Computed properties of Al5Sn (Cmmm)

This crystal was derived from Al5Ge (Cmmm) by replacing Ge by Sn.

We optimised the atoms and lattice with plane-wave r2SCAN in our DFT code, keeping the symmetry. For comparison we relaxed it with PBEsol (our DFT code).

Computing times, on virtual CPUs of a shared AMD EPYC server
Method | k-points | One run
r2SCAN (our DFT code) | 10×10×9 | 40 s on 1 CPU
PBEsol (our DFT code) | 10×10×9 | 30 s on 1 CPU
r2SCAN+D3(BJ) (VASP) | 10×10×9 | not given
HSE06 (our DFT code) | 8×8×7 | 38 s on 4 CPUs
One run is the wall time to compute the 6-atom cell from scratch, at fixed geometry with those k-points, plus any analysis of its bands, orbitals and charges, which differs between methods.

The plasma energy is the unscreened one, from the bands' slopes on the Fermi surface, which was sampled on a fine grid of its own, and not on the k-mesh. It is not the plasmon's energy, which is shifted by transitions between bands. Among metals that have been measured, Drude fits to optical data mostly come within 10% of such values for simple and noble metals. They are up to about 40% lower for transition metals and their compounds, and lower still for strongly correlated ones. The mean over directions is a root mean square. The resistivity is only the part that phonons cause in a perfect, ordered crystal, by the Boltzmann equation with harmonic phonons and no thermal expansion. In tests, half of 74 compounds measured 1.1 to 2 times r2SCAN's value, or 1.2 to 2.1 times PBEsol's, in part from their defects. A quarter measured more, carbides often several times as much, and a few about a third less than was computed. The mean over directions is the inverse of the mean conductivity, and is near a polycrystal's value. The k-mesh alone can make changes of about 3% in the density of states, so its trend here is hardly resolved.

The crystal is orthorhombic (Cmmm). Its primitive cell in extended XYZ format, in Å:
6
Lattice="2.0926 -6.3551 0 2.0926 6.3551 0 0 0 4.0149" pbc="T T T"
Al 0 0 0
Al 2.093 -2.226 0
Al 2.093 2.226 0
Al 2.093 -4.141 2.007
Al 2.093 4.141 2.007
Sn 2.093 0 2.007

Method | Formation energy (eV/atom) | Volume per atom (Å³) | Resistivity from phonons at 300 K (mean over directions), in μΩ cm | Drude plasma energy (mean over directions), in eV
r2SCAN | 0.154 | 17.80 | 5.01 | 11.40
PBEsol | 0.084 | 18.04 | 5.49 | 11.44

It has no band gap in r2SCAN, and the states at the Fermi level are mainly Al p and Al s. It has none in HSE06 either.

At 0 K, r2SCAN finds no imaginary vibration in a supercell of 162 atoms, though PBEsol finds almost no stiffness against one strain. In r2SCAN it is unstable against its elements.